Relaxed structures: BaSrTi2O6

One point defect at a time was put into BaSrTi2O6: Ti vacancy; O interstitial. The perfect cell has 30 atoms. Its lattice was held, and the atoms relaxed.

BaSrTi2O6 (Pm), relaxed in PBEsol:
{"group": "Pm", "cell": {"a": 3.923, "b": 7.842, "c": 3.97, "beta": 90.0}, "sites": [["Ba", "1a", 0.5001, 0, 0.4207], ["O", "1a", 0.9999, 0, 0.9336], ["O", "1b", 0.9998, 0.5, 0.9423], ["O", "2c", 0.4999, 0.2571, 0.9369], ["O", "2c", 0.9999, 0.2581, 0.4402], ["Sr", "1b", 0.5002, 0.5, 0.4114], ["Ti", "2c", 0.0003, 0.2545, 0.9088]]}

A neutral Ti vacancy in BaSrTi2O6 (Pm), 30-atom cell, spin-polarized, relaxed in PBEsol:
29
Lattice="3.9232 0 3.9696 0 7.8423 0 -7.8464 0 3.9696" pbc="T T T"
O -0.001 0.207 0.282
Ti 0 2.013 0.294
O -0.003 3.925 0.285
Sr -1.876 3.98 2.204
Ba -1.877 7.783 2.199
O -3.924 1.935 2.26
O 0.001 2.075 2.286
Sr 1.96 4.022 2.272
O -3.924 5.851 2.267
Ba 1.962 7.736 2.271
O 0.019 5.757 2.424
O -3.807 3.878 4.13
O 0.034 0.009 4.25
O -1.961 1.918 4.245
Ti -3.9 1.995 4.243
O -5.874 2.095 4.241
O 1.951 2.095 4.249
O -5.773 5.744 4.192
Ti -3.927 5.844 4.25
O -3.956 0.008 4.253
Ti -0.024 1.993 4.29
O 1.85 5.744 4.314
Ti 0.003 5.845 4.258
O -1.961 5.865 4.253
O -0.115 3.879 4.363
O -3.94 5.751 6.082
O -3.924 2.075 6.203
Sr -2.046 3.981 6.309
Ba -2.046 7.783 6.313

A neutral O interstitial in BaSrTi2O6 (Pm), 30-atom cell, relaxed in PBEsol:
31
Lattice="3.9232 0 3.9696 0 7.8423 0 -7.8464 0 3.9696" pbc="T T T"
Ti 0.02 5.801 0.33
O 0.004 7.725 0.326
O -0.007 3.819 0.37
Ti 0.059 1.961 0.473
O -0.017 5.747 2.238
O -3.892 5.867 2.188
O -3.948 1.903 2.265
O 0.012 1.925 2.321
Sr -1.924 3.897 2.305
Ba 1.953 7.72 2.296
Ba -1.94 7.761 2.301
Sr 1.833 3.941 2.372
O -3.859 3.953 3.865
Ti -3.883 1.897 4.199
O -5.885 5.733 4.236
O 1.967 5.738 4.206
O -1.94 5.793 4.248
O -3.928 7.764 4.209
O 0.024 7.785 4.22
O -5.879 1.94 4.303
O -1.974 1.91 4.262
Ti 0.049 1.925 4.329
O 1.952 1.957 4.315
O -0.022 3.849 4.262
Ti -3.891 5.752 4.31
Ti 0.016 5.824 4.318
O -3.916 2.88 5.835
Sr -1.803 3.952 6.249
O -3.914 5.701 6.201
Ba -1.925 7.74 6.263
O -3.937 1.57 6.413
